Relaxed structures: K2ZnCdSTe2

In K2ZnCdSTe2, every Cd atom was replaced by Mg or Ca. Each began in the structure of K2ZnCdSTe2, and the atoms and the lattice relaxed within its symmetry.

K2ZnCdSTe2 (Cm), relaxed in PBEsol+D3(BJ) (GPAW):
{"group": "Cm", "cell": {"a": 13.745, "b": 4.317, "c": 7.876, "beta": 121.53}, "sites": [["Cd", "2a", 0.1882, 0, 0.0785], ["K", "2a", 0.0521, 0.5, 0.3057], ["K", "2a", 0.4444, 0, 0.6919], ["S", "2a", 0.4903, 0.5, 0.993], ["Te", "2a", 0.1904, 0, 0.7181], ["Te", "2a", 0.3258, 0.5, 0.2884], ["Zn", "2a", 0.3087, 0.5, 0.9243]]}

K2ZnCdSTe2 (Cm), relaxed in LDA (CP2K):
{"group": "Cm", "cell": {"a": 14.108, "b": 4.349, "c": 8.001, "beta": 122.62}, "sites": [["Cd", "2a", 0.1861, 0, 0.0764], ["K", "2a", 0.0516, 0.5, 0.3041], ["K", "2a", 0.4381, 0, 0.6919], ["S", "2a", 0.4912, 0.5, 0.9944], ["Te", "2a", 0.1939, 0, 0.7253], ["Te", "2a", 0.3259, 0.5, 0.2817], ["Zn", "2a", 0.3133, 0.5, 0.9262]]}

K2MgZnSTe2 (Cm), relaxed in PBEsol (our DFT code):
{"group": "Cm", "cell": {"a": 13.876, "b": 4.356, "c": 8.155, "beta": 121.33}, "sites": [["K", "2a", 0.0508, 0.5, 0.306], ["K", "2a", 0.4374, 0, 0.6871], ["Mg", "2a", 0.185, 0, 0.0692], ["S", "2a", 0.4962, 0.5, 0.9969], ["Te", "2a", 0.1958, 0, 0.7343], ["Te", "2a", 0.3191, 0.5, 0.2732], ["Zn", "2a", 0.3158, 0.5, 0.9333]]}

K2MgZnSTe2 (Cm), relaxed in LDA (CP2K):
{"group": "Cm", "cell": {"a": 13.825, "b": 4.312, "c": 7.976, "beta": 121.53}, "sites": [["K", "2a", 0.0496, 0.5, 0.3065], ["K", "2a", 0.4363, 0, 0.6886], ["Mg", "2a", 0.1856, 0, 0.0705], ["S", "2a", 0.4958, 0.5, 0.9975], ["Te", "2a", 0.1948, 0, 0.727], ["Te", "2a", 0.3223, 0.5, 0.2793], ["Zn", "2a", 0.3156, 0.5, 0.9305]]}

K2CaZnSTe2 (Cm), relaxed in PBEsol (our DFT code):
{"group": "Cm", "cell": {"a": 14.8, "b": 4.439, "c": 8.185, "beta": 122.35}, "sites": [["Ca", "2a", 0.1846, 0, 0.0717], ["K", "2a", 0.0379, 0.5, 0.3079], ["K", "2a", 0.4228, 0, 0.6806], ["S", "2a", 0.4905, 0.5, 0.9943], ["Te", "2a", 0.2058, 0, 0.728], ["Te", "2a", 0.3383, 0.5, 0.2851], ["Zn", "2a", 0.32, 0.5, 0.9324]]}

K2CaZnSTe2 (Cm), relaxed in PBEsol+D3(BJ) (GPAW):
{"group": "Cm", "cell": {"a": 14.446, "b": 4.374, "c": 7.864, "beta": 121.66}, "sites": [["Ca", "2a", 0.3145, 0.5, 0.9231], ["K", "2a", 0.0707, 0.5, 0.3174], ["K", "2a", 0.4608, 0, 0.6881], ["S", "2a", 0.011, 0, 0.0066], ["Te", "2a", 0.1601, 0, 0.7058], ["Te", "2a", 0.2983, 0.5, 0.2853], ["Zn", "2a", 0.1845, 0, 0.0736]]}

K2CaZnSTe2 (Cm), relaxed in LDA (CP2K):
{"group": "Cm", "cell": {"a": 14.652, "b": 4.387, "c": 7.994, "beta": 122.34}, "sites": [["Ca", "2a", 0.1852, 0, 0.0728], ["K", "2a", 0.0377, 0.5, 0.3095], ["K", "2a", 0.423, 0, 0.6817], ["S", "2a", 0.4906, 0.5, 0.9947], ["Te", "2a", 0.2045, 0, 0.7215], ["Te", "2a", 0.3395, 0.5, 0.2895], ["Zn", "2a", 0.3195, 0.5, 0.9303]]}

K2MgZnSTe2 (Cm), held on the lattice of K2ZnCdSTe2, relaxed in r2SCAN (our DFT code):
{"group": "Cm", "cell": {"a": 14.303, "b": 4.438, "c": 8.237, "beta": 121.95}, "sites": [["K", "2a", 0.0507, 0.5, 0.3095], ["K", "2a", 0.4339, 0, 0.684], ["Mg", "2a", 0.1824, 0, 0.0669], ["S", "2a", 0.4978, 0.5, 0.9987], ["Te", "2a", 0.2002, 0, 0.7398], ["Te", "2a", 0.3148, 0.5, 0.2664], ["Zn", "2a", 0.3202, 0.5, 0.9347]]}

K2MgZnSTe2 (Cm), held on the lattice of K2ZnCdSTe2, relaxed in PBEsol (our DFT code):
{"group": "Cm", "cell": {"a": 14.195, "b": 4.391, "c": 8.182, "beta": 122.42}, "sites": [["K", "2a", 0.0501, 0.5, 0.3071], ["K", "2a", 0.4332, 0, 0.6856], ["Mg", "2a", 0.1835, 0, 0.0677], ["S", "2a", 0.4973, 0.5, 0.9982], ["Te", "2a", 0.1983, 0, 0.737], ["Te", "2a", 0.3188, 0.5, 0.2701], ["Zn", "2a", 0.3189, 0.5, 0.9343]]}

K2MgZnSTe2 (Cm), held on the lattice of K2ZnCdSTe2, relaxed in LDA (CP2K):
{"group": "Cm", "cell": {"a": 14.108, "b": 4.349, "c": 8.001, "beta": 122.63}, "sites": [["K", "2a", 0.0493, 0.5, 0.3074], ["K", "2a", 0.4327, 0, 0.6869], ["Mg", "2a", 0.1838, 0, 0.0697], ["S", "2a", 0.4965, 0.5, 0.9982], ["Te", "2a", 0.1974, 0, 0.7302], ["Te", "2a", 0.3222, 0.5, 0.276], ["Zn", "2a", 0.3182, 0.5, 0.9316]]}
